Relaxed structures: GaAlSb2

One point defect at a time was put into GaAlSb2: Ga vacancy; Sb vacancy (next to 3 Al and 1 Ga); Sb vacancy (next to 1 Al and 3 Ga). The perfect cell has 28 atoms. Its lattice was held, and the atoms relaxed.

A neutral Ga vacancy in GaAlSb2 (R3m), 28-atom cell, relaxed in PBEsol (VASP):
{"group": "R3", "cell": {"a": 11.494, "c": 21.265}, "sites": [["Al", "3a", 0, 0, 0.2857], ["Al", "9b", 0.0456, 0.2288, 0.9507], ["Al", "9b", 0.1448, 0.7139, 0.2881], ["Ga", "9b", 0.0572, 0.2471, 0.4514], ["Ga", "9b", 0.1405, 0.7204, 0.7861], ["Sb", "3a", 0, 0, 0.4117], ["Sb", "3a", 0, 0, 0.895], ["Sb", "9b", 0.0484, 0.2398, 0.5769], ["Sb", "9b", 0.0516, 0.2399, 0.0777], ["Sb", "9b", 0.1412, 0.7145, 0.9113], ["Sb", "9b", 0.1665, 0.7061, 0.415]]}

A neutral Sb vacancy (next to 3 Al and 1 Ga) in GaAlSb2 (R3m), 28-atom cell, spin-polarized, relaxed in PBEsol (VASP):
{"group": "R3", "cell": {"a": 11.494, "c": 21.265}, "sites": [["Al", "3a", 0, 0, 0.5711], ["Al", "9b", 0.0379, 0.1982, 0.2351], ["Al", "9b", 0.1482, 0.7213, 0.5708], ["Ga", "3a", 0, 0, 0.0941], ["Ga", "9b", 0.0513, 0.242, 0.7351], ["Ga", "9b", 0.1401, 0.7129, 0.0718], ["Sb", "3a", 0, 0, 0.6968], ["Sb", "9b", 0.0456, 0.2336, 0.3618], ["Sb", "9b", 0.0577, 0.25, 0.8612], ["Sb", "9b", 0.142, 0.7245, 0.197], ["Sb", "9b", 0.1488, 0.7108, 0.6979]]}

A neutral Sb vacancy (next to 1 Al and 3 Ga) in GaAlSb2 (R3m), 28-atom cell, relaxed in PBEsol (VASP):
27
Lattice="-6.5162 1.254 7.0883 4.3442 5.0162 7.0883 -2.1721 6.2702 -7.0883" pbc="T T T"
Sb -4.332 7.503 -2.675
Sb -0.06 7.622 -2.66
Al -2.413 3.656 -0.78
Al -4.322 7.528 0
Al 2.118 11.281 0.038
Al -0.04 7.513 0.063
Sb -0.214 2.591 0.689
Sb -2.205 6.072 0.721
Sb -6.539 6.215 0.815
Sb 0.033 9.971 1.139
Ga -0.096 2.566 3.389
Ga -2.152 6.212 3.447
Ga -6.141 6.493 3.388
Ga -4.331 2.485 3.486
Ga -4.329 10.056 3.552
Ga 0.336 9.831 3.944
Ga 2.134 6.608 3.96
Sb -2.143 8.744 4.395
Sb -4.301 4.984 4.497
Sb 0.016 5.003 4.493
Al -2.272 8.65 7.086
Al 0.005 4.936 7.198
Al -4.427 5.079 7.21
Sb 0.008 7.518 7.877
Sb -2.238 3.754 8.016
Sb -4.413 7.583 8.256
Sb -2.19 6.308 11.524
